Relaxed structures: ZrTiSi4

Films of ZrTiSi4 with (010) faces were cut to different thicknesses. Each has the bulk's composition, and bare surfaces. Indices refer to the conventional cell of the ordered crystal (Pmmn). The in-plane lattice was held at the bulk's, and all atoms relaxed.

ZrTiSi4 (Pmmn), relaxed in LDA (Quantum ESPRESSO):
{"group": "Pmmn", "origin": 2, "cell": {"a": 3.566, "b": 3.585, "c": 13.921}, "sites": [["Si", "2a", 0.25, 0.25, 0.678], ["Si", "2a", 0.25, 0.25, 0.9998], ["Si", "2b", 0.25, 0.75, 0.4991], ["Si", "2b", 0.25, 0.75, 0.7904], ["Ti", "2a", 0.25, 0.25, 0.3604], ["Zr", "2b", 0.25, 0.75, 0.1526]]}

The (010) surface of ZrTiSi4 (Pmmn), 3.6 Å film, relaxed in LDA (Quantum ESPRESSO):
12
Lattice="13.9219 0 0 0 3.566 0 0 0 14.796" pbc="T T F"
Si 3.53 1.783 5.914
Ti 5.304 0 6.083
Si 7.236 1.783 6.586
Si 9.258 0 6.802
Si 13.542 0 6.8
Zr 11.477 1.783 7.214
Zr 2.445 0 7.582
Si 0.38 1.783 7.996
Si 4.664 1.783 7.994
Si 6.686 0 8.21
Ti 8.618 1.783 8.713
Si 10.392 0 8.882

The (010) surface of ZrTiSi4 (Pmmn), 5.4 Å film, relaxed in LDA (Quantum ESPRESSO):
18
Lattice="13.9219 0 0 0 3.566 0 0 0 16.592" pbc="T T F"
Si 9.551 0 6.435
Si 3.099 1.783 6.404
Zr 11.687 1.783 6.492
Ti 4.984 0 6.58
Si 13.808 0 6.588
Si 6.953 1.783 6.576
Zr 2.127 0 8.296
Si 6.979 0 8.296
Si 10.986 0 8.296
Si 4.487 1.783 8.296
Ti 8.95 1.783 8.296
Si 13.822 1.783 8.296
Ti 4.984 0 10.012
Si 13.808 0 10.004
Si 6.953 1.783 10.016
Zr 11.687 1.783 10.1
Si 9.551 0 10.157
Si 3.099 1.783 10.188

The (010) surface of ZrTiSi4 (Pmmn), 7.2 Å film, relaxed in LDA (Quantum ESPRESSO):
24
Lattice="13.9219 0 0 0 3.566 0 0 0 18.388" pbc="T T F"
Si 3.209 1.783 6.277
Si 9.562 0 6.534
Ti 5.068 0 6.561
Si 13.784 0 6.568
Si 7.064 1.783 6.584
Zr 11.677 1.783 6.592
Zr 2.145 0 8.101
Si 4.491 1.783 8.235
Si 13.856 1.783 8.219
Si 7.007 0 8.268
Si 11.029 0 8.406
Ti 8.971 1.783 8.387
Ti 4.951 0 10.001
Si 2.893 1.783 9.982
Si 6.915 1.783 10.12
Si 0.066 0 10.169
Si 9.431 0 10.153
Zr 11.777 1.783 10.288
Zr 2.244 0 11.796
Si 6.858 0 11.804
Si 0.138 1.783 11.82
Ti 8.853 1.783 11.827
Si 4.36 1.783 11.854
Si 10.713 0 12.111
